Relaxed structures from a DFT study of β-Ga2O3 (C2/m) with S on 2.78% of the O sites (1.6×10²¹ cm⁻³); periodic array of neutral dopants, site beside 3 Ga (1 of them tetrahedral), at the undoped r2SCAN lattice

They can include metastable forms, forms that only their symmetry keeps from distorting, and reference structures, such as a clean host or a free molecule. Many lattices were held, and may come from another functional.

A doped cell (24 Ga, 35 O and 1 S atoms), relaxed in r2SCAN on the undoped crystal's lattice:
60
Lattice="4.7396 4.5596 5.6432 -4.7396 4.5596 -5.6432 -7.5168 4.5596 5.6385" pbc="T T T"
Ga -4.024 4.554 -3.954
O -3.553 4.524 -2.181
Ga -6.825 7.595 -1.658
O -5.83 6.072 -1.382
Ga -3.953 5.992 -0.952
O -8.17 7.596 -0.367
O -2.032 3.036 -0.336
O -2.01 6.025 -0.275
O -4.112 4.538 0.384
O -4.08 7.596 0.372
O -10.226 9.123 0.356
Ga -8.32 6.087 1.021
Ga -8.321 9.106 1.02
Ga -2.217 1.51 1.072
Ga -2.216 4.562 1.071
Ga -2.192 7.596 1.073
O -6.408 6.09 1.344
O -6.409 9.101 1.343
O -0.321 1.481 1.353
Ga 0.611 3.036 1.398
O -0.321 4.591 1.354
O -0.29 7.596 1.412
Ga -5.464 4.556 1.682
Ga 0.716 6.079 1.689
Ga -5.412 7.596 1.66
O -2.559 3.036 2.216
O -2.591 6.078 2.228
O -8.704 7.597 2.182
O -2.59 9.113 2.228
O -8.587 10.603 2.175
S 1.615 3.036 3.32
O -4.968 4.543 3.44
O -4.929 7.597 3.412
O -4.967 10.649 3.44
O 1.187 6.108 3.462
Ga -2.093 6.082 3.984
Ga -8.247 7.596 3.953
Ga -2.094 9.109 3.984
Ga -8.247 10.631 3.99
O -1.09 4.559 4.262
O -7.229 6.087 4.256
O -1.091 7.595 4.277
O -7.228 9.106 4.256
O -7.246 12.156 4.283
Ga -5.307 6.076 4.561
Ga 0.817 7.596 4.61
Ga -5.307 9.117 4.561
Ga -5.344 12.155 4.615
Ga 0.787 4.64 4.691
O -3.427 6.069 5.275
O -3.427 9.123 5.275
O 2.729 4.607 5.368
O -5.46 7.596 5.892
O 0.628 6.094 6.027
O -5.487 10.629 5.999
Ga -3.59 7.597 6.679
O -1.686 7.596 6.995
Ga -0.726 6.075 7.325
O -3.848 9.149 7.819
Ga -3.507 9.12 9.633
